Relaxed structures: SnGe2

In SnGe2, every Sn atom was replaced by C or Pb. Each began in the structure of SnGe2, and the atoms and the lattice relaxed within its symmetry.

SnGe2 (I41/amd), relaxed in r2SCAN (our DFT code):
{"group": "I4_1/amd", "origin": 2, "cell": {"a": 4.226, "c": 18.01}, "sites": [["Ge", "8e", 0, 0.25, 0.2122], ["Sn", "4a", 0, 0.25, 0.875]]}

SnGe2 (I41/amd), relaxed in optPBE-vdW (VASP):
{"group": "I4_1/amd", "origin": 2, "cell": {"a": 4.302, "c": 18.348}, "sites": [["Ge", "8e", 0, 0.25, 0.2122], ["Sn", "4a", 0, 0.25, 0.875]]}

CGe2 (I41/amd), relaxed in r2SCAN (our DFT code):
{"group": "I4_1/amd", "origin": 2, "cell": {"a": 3.48, "c": 15.068}, "sites": [["C", "4b", 0, 0.25, 0.375], ["Ge", "8e", 0, 0.25, 0.0526]]}

CGe2 (I41/amd), relaxed in optPBE-vdW (VASP):
{"group": "I4_1/amd", "origin": 2, "cell": {"a": 3.526, "c": 15.335}, "sites": [["C", "4a", 0, 0.25, 0.875], ["Ge", "8e", 0, 0.25, 0.1972]]}

PbGe2 (I41/amd), relaxed in PBEsol (our DFT code):
{"group": "I4_1/amd", "origin": 2, "cell": {"a": 4.288, "c": 18.633}, "sites": [["Ge", "8e", 0, 0.25, 0.2143], ["Pb", "4a", 0, 0.25, 0.875]]}

PbGe2 (I41/amd), relaxed in optPBE-vdW (VASP):
{"group": "I4_1/amd", "origin": 2, "cell": {"a": 4.376, "c": 19.115}, "sites": [["Ge", "8e", 0, 0.25, 0.2144], ["Pb", "4a", 0, 0.25, 0.875]]}

PbGe2 (I41/amd), held on the lattice of SnGe2, relaxed in r2SCAN (our DFT code):
{"group": "I4_1/amd", "origin": 2, "cell": {"a": 4.227, "c": 18.009}, "sites": [["Ge", "8e", 0, 0.25, 0.2143], ["Pb", "4a", 0, 0.25, 0.875]]}

PbGe2 (I41/amd), held on the lattice of SnGe2, relaxed in PBEsol (our DFT code):
{"group": "I4_1/amd", "origin": 2, "cell": {"a": 4.219, "c": 17.993}, "sites": [["Ge", "8e", 0, 0.25, 0.2144], ["Pb", "4a", 0, 0.25, 0.875]]}

PbGe2 (I41/amd), held on the lattice of SnGe2, relaxed in optPBE-vdW (VASP):
{"group": "I4_1/amd", "origin": 2, "cell": {"a": 4.302, "c": 18.348}, "sites": [["Ge", "8e", 0, 0.25, 0.2144], ["Pb", "4a", 0, 0.25, 0.875]]}
